Relaxed structures: Zn4SbB3O10

A uniaxial stress strained Zn4SbB3O10 along [100]. Positive strain is tensile. Indices refer to the conventional cell of the ordered crystal (Cm). The atoms and the rest of the lattice relaxed, so that the only stress is the imposed one.

Zn4SbB3O10 (Cm), +1% uniaxial strain along [100], relaxed in PBE (VASP):
{"group": "Cm", "cell": {"a": 8.081, "b": 16.348, "c": 3.396, "beta": 105.41}, "sites": [["B", "2a", 0.3291, 0.5, 0.0909], ["B", "4b", 0.3649, 0.1927, 0.6227], ["O", "2a", 0.1731, 0.5, 0.1948], ["O", "2a", 0.2584, 0, 0.9586], ["O", "4b", 0.0087, 0.3523, 0.8147], ["O", "4b", 0.2116, 0.1505, 0.4636], ["O", "4b", 0.3617, 0.278, 0.5995], ["O", "4b", 0.4027, 0.426, 0.045], ["Sb", "2a", 0.4555, 0, 0.6972], ["Zn", "4b", 0.1134, 0.1038, 0.894], ["Zn", "4b", 0.2546, 0.3276, 0.0432]]}

Zn4SbB3O10 (Cm), +2% uniaxial strain along [100], relaxed in PBE (VASP):
{"group": "Cm", "cell": {"a": 8.161, "b": 16.315, "c": 3.388, "beta": 105.77}, "sites": [["B", "2a", 0.3296, 0.5, 0.09], ["B", "4b", 0.3645, 0.1925, 0.6233], ["O", "2a", 0.1752, 0.5, 0.1936], ["O", "2a", 0.2598, 0, 0.9605], ["O", "4b", 0.0084, 0.3523, 0.8123], ["O", "4b", 0.2119, 0.1502, 0.4692], ["O", "4b", 0.3607, 0.278, 0.5968], ["O", "4b", 0.4032, 0.4259, 0.0454], ["Sb", "2a", 0.4554, 0, 0.6992], ["Zn", "4b", 0.1132, 0.1035, 0.8975], ["Zn", "4b", 0.2537, 0.3279, 0.0372]]}

Zn4SbB3O10 (Cm), +3% uniaxial strain along [100], relaxed in PBE (VASP):
{"group": "Cm", "cell": {"a": 8.241, "b": 16.282, "c": 3.38, "beta": 106.15}, "sites": [["B", "2a", 0.3302, 0.5, 0.0891], ["B", "4b", 0.364, 0.1925, 0.624], ["O", "2a", 0.1773, 0.5, 0.192], ["O", "2a", 0.2611, 0, 0.9625], ["O", "4b", 0.0082, 0.3522, 0.8097], ["O", "4b", 0.2122, 0.1499, 0.4748], ["O", "4b", 0.3597, 0.2781, 0.5945], ["O", "4b", 0.4039, 0.4258, 0.0459], ["Sb", "2a", 0.4553, 0, 0.701], ["Zn", "4b", 0.1129, 0.1032, 0.9006], ["Zn", "4b", 0.2529, 0.3283, 0.0316]]}

Zn4SbB3O10 (Cm), +3% uniaxial strain along [100], other dimensions held, relaxed in PBE (VASP):
{"group": "Cm", "cell": {"a": 8.241, "b": 16.382, "c": 3.412, "beta": 105.52}, "sites": [["B", "2a", 0.3296, 0.5, 0.0816], ["B", "4b", 0.363, 0.1918, 0.6231], ["O", "2a", 0.1767, 0.5, 0.1867], ["O", "2a", 0.2652, 0, 0.9754], ["O", "4b", 0.0079, 0.3517, 0.8067], ["O", "4b", 0.2125, 0.1479, 0.4854], ["O", "4b", 0.3555, 0.2768, 0.5841], ["O", "4b", 0.4022, 0.4259, 0.0354], ["Sb", "2a", 0.4572, 0, 0.7064], ["Zn", "4b", 0.1171, 0.102, 0.9177], ["Zn", "4b", 0.2531, 0.3278, 0.026]]}
